Relaxed structures: SrLaCu2Sb2

In SrLaCu2Sb2, every Cu atom was replaced by Zn, Ag or Au. Each began in the structure of SrLaCu2Sb2, and the atoms and the lattice relaxed within its symmetry.

SrLaCu2Sb2 (P-3m1), relaxed in LDA (VASP):
{"group": "P-3m1", "cell": {"a": 4.373, "c": 8.667}, "sites": [["Cu", "2d", "1/3", "2/3", 0.2795], ["La", "1b", 0, 0, 0.5], ["Sb", "2d", "1/3", "2/3", 0.7477], ["Sr", "1a", 0, 0, 0]]}

SrLaCu2Sb2 (P-3m1), relaxed in revTPSS (VASP):
{"group": "P-3m1", "cell": {"a": 4.439, "c": 8.745}, "sites": [["Cu", "2d", "1/3", "2/3", 0.2807], ["La", "1b", 0, 0, 0.5], ["Sb", "2d", "1/3", "2/3", 0.7457], ["Sr", "1a", 0, 0, 0]]}

SrLaCu2Sb2 (P-3m1), relaxed in vdW-DF-cx (SIESTA):
{"group": "P-3m1", "cell": {"a": 4.472, "c": 8.656}, "sites": [["Cu", "2d", "1/3", "2/3", 0.2813], ["La", "1b", 0, 0, 0.5], ["Sb", "2d", "1/3", "2/3", 0.7495], ["Sr", "1a", 0, 0, 0]]}

SrLaZn2Sb2 (P-3m1), relaxed in PBEsol (our DFT code):
{"group": "P-3m1", "cell": {"a": 4.419, "c": 9.281}, "sites": [["La", "1b", 0, 0, 0.5], ["Sb", "2d", "1/3", "2/3", 0.7674], ["Sr", "1a", 0, 0, 0], ["Zn", "2d", "1/3", "2/3", 0.315]]}

SrLaZn2Sb2 (P-3m1), relaxed in LDA (VASP):
{"group": "P-3m1", "cell": {"a": 4.376, "c": 9.199}, "sites": [["La", "1b", 0, 0, 0.5], ["Sb", "2d", "1/3", "2/3", 0.7682], ["Sr", "1a", 0, 0, 0], ["Zn", "2d", "1/3", "2/3", 0.3151]]}

SrLaZn2Sb2 (P-3m1), relaxed in revTPSS (VASP):
{"group": "P-3m1", "cell": {"a": 4.435, "c": 9.277}, "sites": [["La", "1b", 0, 0, 0.5], ["Sb", "2d", "1/3", "2/3", 0.7651], ["Sr", "1a", 0, 0, 0], ["Zn", "2d", "1/3", "2/3", 0.315]]}

SrLaZn2Sb2 (P-3m1), relaxed in vdW-DF-cx (SIESTA):
{"group": "P-3m1", "cell": {"a": 4.496, "c": 9.101}, "sites": [["La", "1b", 0, 0, 0.5], ["Sb", "2d", "1/3", "2/3", 0.7716], ["Sr", "1a", 0, 0, 0], ["Zn", "2d", "1/3", "2/3", 0.3203]]}

SrLaAg2Sb2 (P-3m1), relaxed in PBEsol (our DFT code):
{"group": "P-3m1", "cell": {"a": 4.691, "c": 8.418}, "sites": [["Ag", "2d", "1/3", "2/3", 0.2769], ["La", "1b", 0, 0, 0.5], ["Sb", "2d", "1/3", "2/3", 0.7471], ["Sr", "1a", 0, 0, 0]]}

SrLaAg2Sb2 (P-3m1), relaxed in LDA (VASP):
{"group": "P-3m1", "cell": {"a": 4.643, "c": 8.349}, "sites": [["Ag", "2d", "1/3", "2/3", 0.2768], ["La", "1b", 0, 0, 0.5], ["Sb", "2d", "1/3", "2/3", 0.7486], ["Sr", "1a", 0, 0, 0]]}

SrLaAg2Sb2 (P-3m1), relaxed in revTPSS (VASP):
{"group": "P-3m1", "cell": {"a": 4.727, "c": 8.375}, "sites": [["Ag", "2d", "1/3", "2/3", 0.278], ["La", "1b", 0, 0, 0.5], ["Sb", "2d", "1/3", "2/3", 0.7458], ["Sr", "1a", 0, 0, 0]]}

SrLaAg2Sb2 (P-3m1), relaxed in vdW-DF-cx (SIESTA):
{"group": "P-3m1", "cell": {"a": 4.768, "c": 8.286}, "sites": [["Ag", "2d", "1/3", "2/3", 0.2792], ["La", "1b", 0, 0, 0.5], ["Sb", "2d", "1/3", "2/3", 0.7508], ["Sr", "1a", 0, 0, 0]]}

SrLaAu2Sb2 (P-3m1), relaxed in PBEsol (our DFT code):
{"group": "P-3m1", "cell": {"a": 4.635, "c": 8.635}, "sites": [["Au", "2d", "1/3", "2/3", 0.2858], ["La", "1b", 0, 0, 0.5], ["Sb", "2d", "1/3", "2/3", 0.754], ["Sr", "1a", 0, 0, 0]]}

SrLaAu2Sb2 (P-3m1), relaxed in LDA (VASP):
{"group": "P-3m1", "cell": {"a": 4.599, "c": 8.55}, "sites": [["Au", "2d", "1/3", "2/3", 0.2856], ["La", "1b", 0, 0, 0.5], ["Sb", "2d", "1/3", "2/3", 0.7557], ["Sr", "1a", 0, 0, 0]]}

SrLaAu2Sb2 (P-3m1), relaxed in revTPSS (VASP):
{"group": "P-3m1", "cell": {"a": 4.662, "c": 8.608}, "sites": [["Au", "2d", "1/3", "2/3", 0.2845], ["La", "1b", 0, 0, 0.5], ["Sb", "2d", "1/3", "2/3", 0.7512], ["Sr", "1a", 0, 0, 0]]}

SrLaAu2Sb2 (P-3m1), relaxed in vdW-DF-cx (SIESTA):
{"group": "P-3m1", "cell": {"a": 4.711, "c": 8.494}, "sites": [["Au", "2d", "1/3", "2/3", 0.2885], ["La", "1b", 0, 0, 0.5], ["Sb", "2d", "1/3", "2/3", 0.7586], ["Sr", "1a", 0, 0, 0]]}

SrLaZn2Sb2 (P-3m1), held on the lattice of SrLaCu2Sb2, relaxed in r2SCAN (our DFT code):
{"group": "P-3m1", "cell": {"a": 4.446, "c": 8.936}, "sites": [["La", "1b", 0, 0, 0.5], ["Sb", "2d", "1/3", "2/3", 0.7703], ["Sr", "1a", 0, 0, 0], ["Zn", "2d", "1/3", "2/3", 0.3106]]}

SrLaZn2Sb2 (P-3m1), held on the lattice of SrLaCu2Sb2, relaxed in PBEsol (our DFT code):
{"group": "P-3m1", "cell": {"a": 4.41, "c": 8.75}, "sites": [["La", "1b", 0, 0, 0.5], ["Sb", "2d", "1/3", "2/3", 0.768], ["Sr", "1a", 0, 0, 0], ["Zn", "2d", "1/3", "2/3", 0.3113]]}

SrLaZn2Sb2 (P-3m1), held on the lattice of SrLaCu2Sb2, relaxed in LDA (VASP):
{"group": "P-3m1", "cell": {"a": 4.373, "c": 8.668}, "sites": [["La", "1b", 0, 0, 0.5], ["Sb", "2d", "1/3", "2/3", 0.7688], ["Sr", "1a", 0, 0, 0], ["Zn", "2d", "1/3", "2/3", 0.3114]]}

SrLaZn2Sb2 (P-3m1), held on the lattice of SrLaCu2Sb2, relaxed in revTPSS (VASP):
{"group": "P-3m1", "cell": {"a": 4.439, "c": 8.748}, "sites": [["La", "1b", 0, 0, 0.5], ["Sb", "2d", "1/3", "2/3", 0.7652], ["Sr", "1a", 0, 0, 0], ["Zn", "2d", "1/3", "2/3", 0.311]]}

SrLaZn2Sb2 (P-3m1), held on the lattice of SrLaCu2Sb2, relaxed in vdW-DF-cx (SIESTA):
{"group": "P-3m1", "cell": {"a": 4.472, "c": 8.656}, "sites": [["La", "1b", 0, 0, 0.5], ["Sb", "2d", "1/3", "2/3", 0.7732], ["Sr", "1a", 0, 0, 0], ["Zn", "2d", "1/3", "2/3", 0.3169]]}
